CrV4TaO12 (Cmmm)

CrV4TaO12 was derived from FeV4TaO12 (Cmmm; itself made from WV2O6 by substitution) by replacing Fe by Cr.

Method
The geometry is from PBE (VASP, 520 eV cutoff) under symmetry constraints. Single-point runs followed with r2SCAN (VASP). Values from the machine-learned potential PET-OMat-S follow a separate relaxation.

Computing times, on virtual CPUs of a shared server
Method | k-points | One run
PBE (VASP) | 7×7×4 | 3.5 min on 16 CPUs
r2SCAN (VASP) | 7×7×4 | 9.2 min on 16 CPUs
PET-OMat-S | n/a | under 1 s on 1 CPU
One run is the wall time to compute the 18-atom cell from scratch, at fixed geometry with those k-points, plus any analysis of its bands, orbitals and charges, which differs between methods.

The density of states is a broadened average over interpolated bands, and can be 20% or more from the value at the Fermi level itself. PBE often misses the gap of magnetic compounds like this one. The spins were started parallel, and another order may lie lower.

Structure
The crystal is orthorhombic (Cmmm). Its primitive cell in extended XYZ format, in Å:
18
Lattice="3.2684 -3.2373 0 3.2684 3.2373 0 0 0 8.8098" pbc="T T T"
O 3.268 -1.228 0
O 1.315 0 4.405
O 5.222 0 4.405
O 3.268 1.228 0
O 3.268 1.293 5.904
O 3.268 -1.293 5.904
O 3.268 1.293 2.905
O 1.307 0 1.497
O 5.23 0 1.497
O 5.23 0 7.313
O 1.307 0 7.313
O 3.268 -1.293 2.905
V 3.268 0 1.565
V 0 0 3.043
V 0 0 5.766
V 3.268 0 7.245
Cr 3.268 0 4.405
Ta 0 0 0

Stability
At 0 K, PET-OMat-S finds it unstable, with imaginary vibration at the zone centre (down to 25i cm⁻¹).

Properties
Property | Method and value
Formation energy (eV/atom) | PBE gives −2.405
Spin moment per atom (μB) | PBE gives 0.39, r2SCAN gives 0.39
Volume per atom (Å³) | PBE gives 10.36, PET-OMat-S gives 10.66
Bulk modulus (GPa) | PET-OMat-S gives 217
Density of states within 0.4 eV of E_F (states/eV per atom) | PBE gives 0.40, r2SCAN gives 0.33

It has no band gap in PBE, and the states at the Fermi level are mainly V d.